Relaxed structures: SnO

In SnO, one Sn atom in 16 was replaced by Li or Sb. All runs used one cell of 32 atoms, in which the atoms and the lattice relaxed.

Li substituting for Sn in SnO (P4/nmm), 1 in 16, relaxed in PBE+D3(BJ) (VASP):
{"group": "I4mm", "cell": {"a": 10.787, "c": 9.463}, "sites": [["Li", "2a", 0, 0, 0.0745], ["O", "8c", 0.1253, 0.1253, 0.6234], ["O", "8c", 0.1282, 0.1282, 0.1271], ["O", "16e", 0.1237, 0.376, 0.6211], ["Sn", "2a", 0, 0, 0.5014], ["Sn", "4b", 0, 0.5, 0.4978], ["Sn", "8c", 0.2463, 0.2463, 0.0011], ["Sn", "8d", 0, 0.2465, 0.2439], ["Sn", "8d", 0, 0.2527, 0.7443]]}

Sb substituting for Sn in SnO (P4/nmm), 1 in 16, relaxed in PBE+D3(BJ) (VASP):
{"group": "I4mm", "cell": {"a": 10.823, "c": 9.346}, "sites": [["O", "8c", 0.1216, 0.1216, 0.1227], ["O", "8c", 0.1246, 0.1246, 0.6233], ["O", "16e", 0.1257, 0.3743, 0.1258], ["Sb", "2a", 0, 0, 0.0134], ["Sn", "2a", 0, 0, 0.4964], ["Sn", "4b", 0, 0.5, 0.4998], ["Sn", "8c", 0.2484, 0.2484, 0.4971], ["Sn", "8d", 0, 0.2488, 0.7501], ["Sn", "8d", 0, 0.2534, 0.2528]]}
